Relaxed structures: InN

In InN, every N atom was replaced by P, As or Sb. Each began in the structure of InN, and the atoms and the lattice relaxed within its symmetry.

InSb (Fm-3m), unstable to distortion according to a learned potential, relaxed in PBE:
{"group": "Fm-3m", "cell": {"a": 6.148}, "sites": [["In", "4a", 0, 0, 0], ["Sb", "4b", 0, 0, 0.5]]}
